Computed properties of TaNbWAl (P4mm)

This crystal was derived from Ti2WAl (P4/mmm) by replacing Ti by Ta, then making a 1 + 1 superlattice of Ta and Nb (001) planes.

Method
The geometry is from r2SCAN (VASP, 450 eV cutoff) under symmetry constraints. Single-point runs followed with the hybrid HSE06 (VASP) and RPA@r2SCAN (VASP). Values from PBEsol (VASP) follow a separate relaxation.

Computing times, on virtual CPUs of a shared Intel Xeon server
Method | k-points | One run
r2SCAN (VASP) | 11×11×6 | not given
r2SCAN (GPAW) | 11×11×6 | 3.3 min on 2 CPUs
PBEsol (VASP) | 11×11×6 | not given
MS-B86bl (VASP) | 11×11×6 | not given
MS2 (GPAW) | 11×11×6 | 3.5 min on 2 CPUs
HSE06 (VASP) | 10×10×6 | not given
RPA@r2SCAN (VASP) | n/a | not given
PBEsol+DMFT (w2dynamics) | 16×16×10 | not given
One run is the wall time to compute the 4-atom cell from scratch, at fixed geometry with those k-points, plus any analysis of its bands, orbitals and charges, which differs between methods. HSE06 (VASP) takes its exact exchange from every second k-point along each axis. The RPA's time for a cell covers about twenty starts of its program, on the primitive cell and several k-meshes, which count as one run. DMFT's k-points and times are for primitive cells, which can have fewer atoms, and one run covers its bands and all the iterations of its loop.

The RPA's numerical error is about 5 meV per atom in a crystal with a clear gap and 15 in one without, or at times three times that, so it doesn't resolve smaller differences. HSE06 tends to make a metal's bands too wide and its moments too large, so a GGA is often nearer to measurement. The density of states is a broadened average over interpolated bands, and can be 20% or more from the value at the Fermi level itself.

Structure
The crystal is tetragonal (P4mm). Its primitive cell in POSCAR format:
TaNbWAl
1.0
3.3354 0 0
0 3.3354 0
0 0 6.0576
Al Nb Ta W
1 1 1 1
Direct
0.5 0.5 0.4995
0 0 0.2477
0 0 0.754
0.5 0.5 0.9988

Properties
Property | Method and value
Formation energy (eV/atom) | r2SCAN gives −0.153, PBEsol gives −0.112, RPA@r2SCAN gives −0.127
Volume per atom (Å³) | r2SCAN gives 16.85, PBEsol gives 16.55
Density of states within 0.4 eV of E_F (states/eV per atom) | r2SCAN gives 0.57, HSE06 gives 0.43, PBEsol gives 0.64

It has no band gap in r2SCAN, and the states at the Fermi level are mainly Nb d and Ta d. It has none in HSE06 either. Dynamical mean-field theory (PBEsol+DMFT in w2dynamics; U = 3 eV and J = 0.48 eV on Nb d) describes the paramagnet at 600 K. Such results depend on U and J. The paramagnet is a Fermi liquid. It has a mass enhancement of 1.0 and no large unscreened d moment.

Stability
At 0 K, the machine-learned potential PET-MAD-S 1.6 finds no imaginary vibration in a supercell of 16 atoms.